Relaxed structures: Ir5Sn7

The amount of Sb in Ir5Sn7 was varied, by putting it in place of one Sn atom (site 2 of 3) in cells of 36 and 12 atoms. In each cell the atoms and the lattice relaxed.

Ir5Sn7 (I4mm), relaxed in PBE (VASP):
{"group": "I4mm", "cell": {"a": 8.665, "c": 6.556}, "sites": [["Ir", "2a", 0, 0, 0.5006], ["Ir", "8d", 0, 0.2434, 0.178], ["Sn", "2a", 0, 0, 0.9011], ["Sn", "4b", 0, 0.5, 0.4161], ["Sn", "8c", 0.2149, 0.2149, 0.51]]}

Ir5Sn7 (I4mm), relaxed in rSCAN (VASP):
{"group": "I4mm", "cell": {"a": 8.573, "c": 6.495}, "sites": [["Ir", "2a", 0, 0, 0.5034], ["Ir", "8d", 0, 0.2454, 0.1773], ["Sn", "2a", 0, 0, 0.9031], ["Sn", "4b", 0, 0.5, 0.4169], ["Sn", "8c", 0.2145, 0.2145, 0.5091]]}

Sb substituting for Sn (site 2 of 3) in Ir5Sn7 (I4mm), 4.76% Sb, relaxed in PBE (VASP):
36
Lattice="-8.6691 0 0 0 -8.6685 0 4.3345 -4.3343 9.838" pbc="T T T"
Sb -4.335 -8.669 0.542
Sn 0 -8.669 0.646
Sn 0 -4.334 0.556
Ir -4.335 -6.462 2.103
Ir -6.44 -4.334 2.11
Ir -2.229 -4.334 2.11
Ir -4.335 -2.207 2.103
Sn -6.806 -6.807 3.217
Sn -1.864 -6.807 3.217
Sn -6.806 -1.862 3.217
Sn -1.864 -1.862 3.217
Ir 0 -8.669 3.272
Sn 0 -4.334 3.822
Sn -4.335 -8.669 3.857
Sn -4.335 -4.334 3.922
Ir 0 -10.776 5.382
Ir -2.105 -8.669 5.394
Ir 2.105 -8.669 5.394
Ir 0 -6.561 5.382
Sn -2.471 -11.14 6.496
Sn 2.471 -11.14 6.496
Sn -2.471 -6.197 6.496
Sn 2.471 -6.197 6.496
Ir -4.335 -4.334 6.563
Sn -4.335 -8.669 7.113
Sn 0 -4.334 7.08
Sn 0 -8.669 7.203
Ir -4.335 -10.898 8.668
Ir -4.335 -6.439 8.668
Ir -2.197 -4.334 8.696
Ir 2.197 -4.334 8.696
Sn -1.88 -10.507 9.769
Sn 1.88 -10.507 9.769
Ir 0 -8.669 9.826
Sn -1.88 -6.83 9.769
Sn 1.88 -6.83 9.769

Sb substituting for Sn (site 2 of 3) in Ir5Sn7 (I4mm), 4.76% Sb, relaxed in rSCAN (VASP):
36
Lattice="-8.5775 0 0 0 -8.58 0 4.2888 -4.29 9.7459" pbc="T T T"
Sb -4.289 -8.58 0.537
Sn 0 -4.29 0.549
Sn 0 -8.58 0.628
Ir -4.289 -6.417 2.087
Ir -6.387 -4.29 2.095
Ir -2.191 -4.29 2.095
Ir -4.289 -2.164 2.087
Ir 0 -8.58 3.224
Sn -6.737 -6.739 3.193
Sn -1.84 -6.739 3.193
Sn -6.737 -1.841 3.193
Sn -1.84 -1.841 3.193
Sn -4.289 -8.58 3.821
Sn 0 -4.29 3.783
Sn -4.289 -4.29 3.872
Ir 0 -10.682 5.334
Ir -2.1 -8.58 5.347
Ir 2.1 -8.58 5.347
Ir 0 -6.478 5.334
Sn -2.448 -11.029 6.44
Sn 2.448 -11.029 6.44
Sn -2.448 -6.132 6.44
Sn 2.448 -6.132 6.44
Ir -4.289 -4.29 6.485
Sn -4.289 -8.58 7.043
Sn 0 -4.29 7.009
Sn 0 -8.58 7.12
Ir -4.289 -10.77 8.591
Ir -4.289 -6.39 8.591
Ir -2.153 -4.29 8.623
Ir 2.153 -4.29 8.623
Sn -1.859 -10.393 9.68
Sn 1.859 -10.393 9.68
Ir 0 -8.58 9.717
Sn -1.859 -6.767 9.68
Sn 1.859 -6.767 9.68

Sb substituting for Sn (site 2 of 3) in Ir5Sn7 (I4mm), 14.3% Sb, relaxed in PBE (VASP):
12
Lattice="0 0 -6.5646 4.3377 -4.3385 -3.2823 -4.3377 -4.3385 -3.2823" pbc="T T T"
Sb 0 -4.339 -9.308
Ir 0 -6.552 -7.751
Ir 0 -2.125 -7.751
Sn -2.456 -6.177 -6.628
Sn 2.456 -6.177 -6.628
Sn -2.456 -2.5 -6.628
Sn 2.456 -2.5 -6.628
Sn 0 -4.339 -6.01
Sn 0 0 -5.93
Ir -2.207 -4.339 -4.423
Ir 2.207 -4.339 -4.423
Ir 0 0 -3.292

Sb substituting for Sn (site 2 of 3) in Ir5Sn7 (I4mm), 14.3% Sb, relaxed in rSCAN (VASP):
12
Lattice="0 0 -6.4984 4.2959 -4.2987 -3.2492 -4.2959 -4.2987 -3.2492" pbc="T T T"
Sb 0 -4.299 -9.217
Ir 0 -6.471 -7.667
Ir 0 -2.126 -7.667
Sn -2.435 -6.115 -6.559
Sn 2.435 -6.115 -6.559
Sn -2.435 -2.483 -6.559
Sn 2.435 -2.483 -6.559
Sn 0 -4.299 -5.952
Sn 0 0 -5.886
Ir -2.166 -4.299 -4.372
Ir 2.166 -4.299 -4.372
Ir 0 0 -3.272
